Relaxed structures: Mg3Cd3S2Se4

One point defect at a time was put into Mg3Cd3S2Se4: Mg vacancy (site 2 of 3); S-on-Se antisite (site 2 of 4); Se vacancy (site 4 of 4). The perfect cell has 36 atoms. Its lattice was held, and the atoms relaxed.

Mg3Cd3S2Se4 (Cm), relaxed in r2SCAN:
{"group": "Cm", "cell": {"a": 15.517, "b": 4.225, "c": 9.994, "beta": 105.11}, "sites": [["Cd", "2a", 0.2249, 0.5, 0.9484], ["Cd", "2a", 0.3933, 0, 0.2768], ["Cd", "2a", 0.4423, 0, 0.8894], ["Mg", "2a", 0.0552, 0, 0.6017], ["Mg", "2a", 0.108, 0, 0.2288], ["Mg", "2a", 0.2769, 0.5, 0.5532], ["S", "2a", 0.3196, 0, 0.0167], ["S", "2a", 0.4888, 0.5, 0.3494], ["Se", "2a", 0.0966, 0.5, 0.0801], ["Se", "2a", 0.1506, 0.5, 0.6761], ["Se", "2a", 0.2622, 0, 0.4036], ["Se", "2a", 0.4299, 0.5, 0.7275]]}

Mg3Cd3S2Se4 (Cm), relaxed in PBEsol:
{"group": "Cm", "cell": {"a": 15.43, "b": 4.204, "c": 9.938, "beta": 105.15}, "sites": [["Cd", "2a", 0.2255, 0.5, 0.9489], ["Cd", "2a", 0.3931, 0, 0.276], ["Cd", "2a", 0.442, 0, 0.8901], ["Mg", "2a", 0.0552, 0, 0.6016], ["Mg", "2a", 0.1075, 0, 0.2282], ["Mg", "2a", 0.2775, 0.5, 0.5536], ["S", "2a", 0.3194, 0, 0.0165], ["S", "2a", 0.4872, 0.5, 0.3482], ["Se", "2a", 0.0967, 0.5, 0.0784], ["Se", "2a", 0.1511, 0.5, 0.6775], ["Se", "2a", 0.2626, 0, 0.4028], ["Se", "2a", 0.4304, 0.5, 0.7299]]}

Mg3Cd3S2Se4 (Cm), relaxed in r2SCAN+rVV10:
{"group": "Cm", "cell": {"a": 15.455, "b": 4.207, "c": 9.954, "beta": 105.13}, "sites": [["Cd", "2a", 0.2249, 0.5, 0.9485], ["Cd", "2a", 0.3934, 0, 0.2768], ["Cd", "2a", 0.4422, 0, 0.8894], ["Mg", "2a", 0.0553, 0, 0.6018], ["Mg", "2a", 0.108, 0, 0.2287], ["Mg", "2a", 0.2769, 0.5, 0.5532], ["S", "2a", 0.3195, 0, 0.0167], ["S", "2a", 0.4887, 0.5, 0.3493], ["Se", "2a", 0.0965, 0.5, 0.08], ["Se", "2a", 0.1507, 0.5, 0.6763], ["Se", "2a", 0.2623, 0, 0.4034], ["Se", "2a", 0.4299, 0.5, 0.7276]]}

A neutral Mg vacancy (site 2 of 3) in Mg3Cd3S2Se4 (Cm), 36-atom cell, spin-polarized, relaxed in r2SCAN:
35
Lattice="2.6231 0 -9.644 -7.7583 6.3372 -0.0144 7.7583 6.3372 0.0144" pbc="T T T"
S 7.532 4.225 -9.461
S -0.204 6.338 -9.52
S 7.555 8.448 -9.505
Se 3.912 2.104 -8.851
Se 3.912 6.345 -8.851
Se 3.925 10.562 -8.868
Mg 3.648 4.225 -7.415
Mg -4.069 6.329 -7.434
Mg 3.689 8.458 -7.42
Cd 0.251 2.144 -6.977
Cd 0.251 6.306 -6.977
Cd 0.221 10.562 -6.964
S 1.49 4.225 -6.315
S 9.272 6.336 -6.269
S 1.514 8.451 -6.283
Se 5.612 4.225 -5.751
Se -2.129 6.352 -5.752
Se 5.629 8.434 -5.737
Mg -2.18 4.225 -4.315
Mg 5.434 6.314 -4.297
Mg -2.324 8.472 -4.312
Mg -5.888 6.335 -3.866
Mg 1.87 8.452 -3.851
Se 3.153 2.102 -3.082
Se 3.153 6.347 -3.082
Se 3.237 10.562 -3.137
Se -0.198 4.225 -2.664
Se 7.36 6.33 -2.607
Se -0.398 8.456 -2.622
Cd -0.566 2.152 -1.093
Cd -0.566 6.297 -1.093
Cd -0.612 10.562 -1.046
Cd -4.128 4.225 -0.517
Cd 3.614 6.33 -0.482
Cd -4.144 8.456 -0.496

A neutral Mg vacancy (site 2 of 3) in Mg3Cd3S2Se4 (Cm), 36-atom cell, spin-polarized, relaxed in PBEsol (doubtful):
35
Lattice="2.6118 0 -9.5884 -7.7152 6.3054 -0.0117 7.7152 6.3054 0.0117" pbc="T T T"
S -0.203 6.307 -9.46
S 7.481 4.204 -9.417
S 7.512 8.405 -9.448
Se 3.909 2.094 -8.827
Se 3.909 6.313 -8.827
Se 3.911 10.509 -8.832
Mg 3.627 4.204 -7.378
Mg -4.046 6.3 -7.387
Mg 3.669 8.412 -7.375
Cd 0.259 2.143 -6.939
Cd 0.259 6.264 -6.939
Cd 0.225 10.509 -6.935
S 1.49 8.405 -6.251
S 1.483 4.204 -6.249
S 9.205 6.307 -6.24
Se 5.602 4.204 -5.722
Se -2.099 6.32 -5.708
Se 5.616 8.393 -5.696
Mg -2.342 8.433 -4.256
Mg -2.136 4.204 -4.243
Mg 5.373 6.28 -4.245
Mg -5.835 6.335 -3.827
Mg 1.88 8.377 -3.815
Se 3.073 2.194 -3.089
Se 3.073 6.213 -3.089
Se 3.222 10.509 -3.108
Se -0.091 4.204 -2.662
Se 7.316 6.312 -2.563
Se -0.399 8.4 -2.575
Cd -0.58 2.186 -1.086
Cd -0.58 6.221 -1.086
Cd -0.619 10.509 -1.031
Cd -4.096 4.204 -0.509
Cd 3.604 6.306 -0.536
Cd -4.111 8.406 -0.547

A neutral Mg vacancy (site 2 of 3) in Mg3Cd3S2Se4 (Cm), 36-atom cell, spin-polarized, relaxed in r2SCAN+rVV10:
35
Lattice="2.6143 0 -9.6047 -7.7276 6.3108 -0.013 7.7276 6.3108 0.013" pbc="T T T"
S -0.196 6.313 -9.485
S 7.531 8.413 -9.472
S 7.501 4.207 -9.425
Se 3.9 2.098 -8.815
Se 3.9 6.317 -8.815
Se 3.914 10.518 -8.832
Mg 3.627 4.207 -7.378
Mg -4.051 6.303 -7.4
Mg 3.676 8.422 -7.387
Cd 0.253 2.137 -6.949
Cd 0.253 6.278 -6.949
Cd 0.222 10.518 -6.936
S 1.484 4.207 -6.255
S 1.508 8.415 -6.256
S 9.236 6.31 -6.243
Se 5.593 4.207 -5.731
Se -2.118 6.331 -5.721
Se 5.61 8.395 -5.708
Mg -2.148 4.207 -4.289
Mg 5.392 6.28 -4.271
Mg -2.335 8.445 -4.284
Mg -5.861 6.318 -3.844
Mg 1.867 8.407 -3.831
Se 3.1 2.146 -3.081
Se 3.1 6.269 -3.081
Se 3.234 10.518 -3.127
Se -0.128 4.207 -2.677
Se 7.326 6.306 -2.597
Se -0.402 8.419 -2.61
Cd -0.558 2.156 -1.095
Cd -0.558 6.259 -1.095
Cd -0.611 10.518 -1.038
Cd -4.111 4.207 -0.514
Cd 3.6 6.305 -0.496
Cd -4.128 8.421 -0.509

A neutral S-on-Se antisite (site 2 of 4) in Mg3Cd3S2Se4 (Cm), 36-atom cell, relaxed in r2SCAN:
36
Lattice="2.6231 0 -9.644 -7.7583 6.3372 -0.0144 7.7583 6.3372 0.0144" pbc="T T T"
S 7.559 4.233 -9.491
S -0.218 6.337 -9.491
S 7.559 8.442 -9.491
Se 3.905 2.103 -8.879
Se 3.913 6.337 -8.868
Se 3.905 10.572 -8.879
Mg 3.706 4.221 -7.433
Mg -4.072 6.337 -7.434
Mg 3.706 8.453 -7.433
Cd 0.242 2.115 -6.986
Cd 0.246 6.337 -6.979
Cd 0.242 10.56 -6.986
S 1.537 4.224 -6.276
S 1.537 8.45 -6.276
S 9.274 6.337 -6.234
Se -2.124 6.337 -5.76
Se 5.639 4.231 -5.729
Se 5.639 8.443 -5.729
Mg -2.305 4.231 -4.311
Mg -2.305 8.444 -4.311
Mg 5.542 6.337 -4.248
Mg 1.908 4.229 -3.839
Mg -5.958 6.337 -3.805
Mg 1.908 8.445 -3.839
Se 3.159 2.095 -3.117
Se 3.215 6.337 -3.124
Se 3.159 10.579 -3.117
Se -0.376 4.213 -2.632
S 7.373 6.337 -2.614
Se -0.376 8.461 -2.632
Cd -0.588 2.057 -1.116
Cd -0.602 6.337 -1.072
Cd -0.588 10.618 -1.116
Cd -4.126 4.219 -0.507
Cd 3.621 6.337 -0.49
Cd -4.126 8.455 -0.507

A neutral S-on-Se antisite (site 2 of 4) in Mg3Cd3S2Se4 (Cm), 36-atom cell, relaxed in PBEsol:
36
Lattice="2.6118 0 -9.5884 -7.7152 6.3054 -0.0117 7.7152 6.3054 0.0117" pbc="T T T"
S 7.518 4.211 -9.439
S -0.214 6.305 -9.438
S 7.518 8.399 -9.439
Se 3.892 2.091 -8.845
Se 3.899 6.305 -8.835
Se 3.892 10.52 -8.845
Mg 3.682 4.2 -7.398
Mg -4.054 6.305 -7.393
Mg 3.682 8.411 -7.398
Cd 0.241 2.103 -6.953
Cd 0.241 10.507 -6.953
Cd 0.249 6.305 -6.949
S 1.511 4.202 -6.252
S 1.511 8.408 -6.252
S 9.205 6.305 -6.207
Se 5.619 4.211 -5.705
Se -2.098 6.305 -5.736
Se 5.619 8.399 -5.705
Mg -2.285 4.21 -4.283
Mg -2.285 8.401 -4.283
Mg 5.522 6.305 -4.219
Mg 1.899 4.208 -3.819
Mg -5.931 6.305 -3.775
Mg 1.899 8.403 -3.819
Se 3.147 2.083 -3.088
Se 3.204 6.305 -3.095
Se 3.147 10.528 -3.088
Se -0.372 4.19 -2.595
S 7.331 6.305 -2.572
Se -0.372 8.42 -2.595
Cd -0.591 2.046 -1.102
Cd -0.605 6.305 -1.062
Cd -0.591 10.564 -1.102
Cd -4.095 4.198 -0.498
Cd 3.609 6.305 -0.484
Cd -4.095 8.413 -0.498

A neutral S-on-Se antisite (site 2 of 4) in Mg3Cd3S2Se4 (Cm), 36-atom cell, relaxed in r2SCAN+rVV10:
36
Lattice="2.6143 0 -9.6047 -7.7276 6.3108 -0.013 7.7276 6.3108 0.013" pbc="T T T"
S 7.531 4.215 -9.454
S -0.216 6.311 -9.451
S 7.531 8.406 -9.454
Se 3.89 2.094 -8.845
Se 3.898 6.311 -8.833
Se 3.89 10.528 -8.845
Mg 3.692 4.203 -7.404
Mg -4.055 6.311 -7.403
Mg 3.692 8.418 -7.404
Cd 0.244 2.106 -6.959
Cd 0.248 6.311 -6.951
Cd 0.244 10.515 -6.959
S 1.531 4.207 -6.251
S 1.531 8.415 -6.251
S 9.238 6.311 -6.21
Se 5.62 4.213 -5.708
Se -2.112 6.311 -5.738
Se 5.62 8.408 -5.708
Mg -2.297 4.213 -4.293
Mg -2.297 8.408 -4.293
Mg 5.521 6.311 -4.233
Mg 1.901 4.212 -3.822
Mg -5.935 6.311 -3.787
Mg 1.901 8.409 -3.822
Se 3.147 2.086 -3.102
Se 3.204 6.311 -3.109
Se 3.147 10.535 -3.102
Se -0.375 4.196 -2.62
S 7.344 6.311 -2.604
Se -0.375 8.426 -2.62
Cd -0.586 2.048 -1.112
Cd -0.602 6.311 -1.067
Cd -0.586 10.574 -1.112
Cd -4.109 4.201 -0.502
Cd 3.606 6.311 -0.487
Cd -4.109 8.421 -0.502

A neutral Se vacancy (site 4 of 4) in Mg3Cd3S2Se4 (Cm), 36-atom cell, relaxed in r2SCAN:
35
Lattice="2.6231 0 -9.644 -7.7583 6.3372 -0.0144 7.7583 6.3372 0.0144" pbc="T T T"
S -0.196 6.336 -9.511
S 7.562 8.451 -9.497
S 7.476 4.225 -9.283
Se 3.948 2.072 -8.87
Se 3.948 6.377 -8.87
Se 3.928 10.562 -8.86
Mg 3.74 4.225 -7.536
Mg -4.164 6.298 -7.41
Mg 3.594 8.489 -7.396
Cd 0.293 2.083 -6.993
Cd 0.293 6.367 -6.993
Cd -0.575 10.562 -6.518
S 1.618 4.225 -6.311
S 1.408 8.537 -6.261
S 9.166 6.249 -6.247
Se -2.119 6.351 -5.801
Se 5.639 8.436 -5.787
Mg 5.614 6.288 -4.393
Mg -2.144 8.499 -4.408
Mg -2.256 4.225 -4.333
Mg 1.951 4.225 -3.868
Mg -5.813 6.346 -3.888
Mg 1.945 8.441 -3.874
Se 3.307 2.142 -3.198
Se 3.307 6.308 -3.198
Se 3.227 10.562 -3.135
Se -0.318 4.225 -2.656
Se 7.423 6.283 -2.597
Se -0.335 8.504 -2.611
Cd -0.588 2.107 -1.091
Cd -0.588 6.343 -1.091
Cd -0.697 10.562 -0.934
Cd -4.127 4.225 -0.515
Cd 3.688 6.306 -0.526
Cd -4.071 8.481 -0.54

A neutral Se vacancy (site 4 of 4) in Mg3Cd3S2Se4 (Cm), 36-atom cell, relaxed in PBEsol:
35
Lattice="2.6118 0 -9.5884 -7.7152 6.3054 -0.0117 7.7152 6.3054 0.0117" pbc="T T T"
S -0.198 6.305 -9.454
S 7.518 8.408 -9.442
S 7.429 4.204 -9.227
Se 3.934 2.061 -8.833
Se 3.934 6.346 -8.833
Se 3.913 10.509 -8.815
Mg 3.762 4.204 -7.467
Mg -4.153 6.27 -7.365
Mg 3.562 8.442 -7.353
Cd 0.283 2.085 -6.957
Cd 0.283 6.322 -6.957
Cd -0.519 10.509 -6.518
S 1.6 4.204 -6.287
S 9.078 6.215 -6.217
S 1.362 8.498 -6.229
Se -2.104 6.329 -5.769
Se 5.611 8.384 -5.757
Mg 5.61 6.201 -4.407
Mg -2.105 8.512 -4.419
Mg -2.24 4.204 -4.301
Mg -5.782 6.323 -3.854
Mg 1.941 4.204 -3.843
Mg 1.933 8.39 -3.843
Se 3.311 2.134 -3.177
Se 3.311 6.273 -3.177
Se 3.206 10.509 -3.104
Se -0.317 4.204 -2.616
Se 7.378 6.248 -2.561
Se -0.338 8.465 -2.573
Cd -0.594 2.096 -1.077
Cd -0.594 6.311 -1.077
Cd -0.697 10.509 -0.917
Cd -4.097 4.204 -0.505
Cd 3.667 6.278 -0.527
Cd -4.048 8.435 -0.538

A neutral Se vacancy (site 4 of 4) in Mg3Cd3S2Se4 (Cm), 36-atom cell, relaxed in r2SCAN+rVV10:
35
Lattice="2.6143 0 -9.6047 -7.7276 6.3108 -0.013 7.7276 6.3108 0.013" pbc="T T T"
S -0.194 6.309 -9.471
S 7.534 8.416 -9.458
S 7.442 4.207 -9.237
Se 3.935 2.065 -8.829
Se 3.935 6.349 -8.829
Se 3.915 10.518 -8.827
Mg 3.776 4.207 -7.471
Mg -4.152 6.27 -7.379
Mg 3.575 8.456 -7.366
Cd 0.296 2.081 -6.964
Cd 0.296 6.333 -6.964
Cd -0.567 10.518 -6.506
S 1.625 4.207 -6.288
S 9.115 6.21 -6.227
S 1.388 8.515 -6.24
Se -2.11 6.327 -5.78
Se 5.618 8.399 -5.767
Mg 5.595 6.241 -4.393
Mg -2.133 8.484 -4.406
Mg -2.247 4.207 -4.316
Mg 1.943 4.207 -3.851
Mg -5.794 6.319 -3.87
Mg 1.933 8.406 -3.857
Se 3.297 2.131 -3.187
Se 3.297 6.283 -3.187
Se 3.213 10.518 -3.121
Se -0.316 4.207 -2.643
Se 7.39 6.255 -2.586
Se -0.338 8.47 -2.599
Cd -0.584 2.099 -1.083
Cd -0.584 6.315 -1.083
Cd -0.7 10.518 -0.926
Cd -4.109 4.207 -0.512
Cd 3.668 6.284 -0.526
Cd -4.06 8.442 -0.539
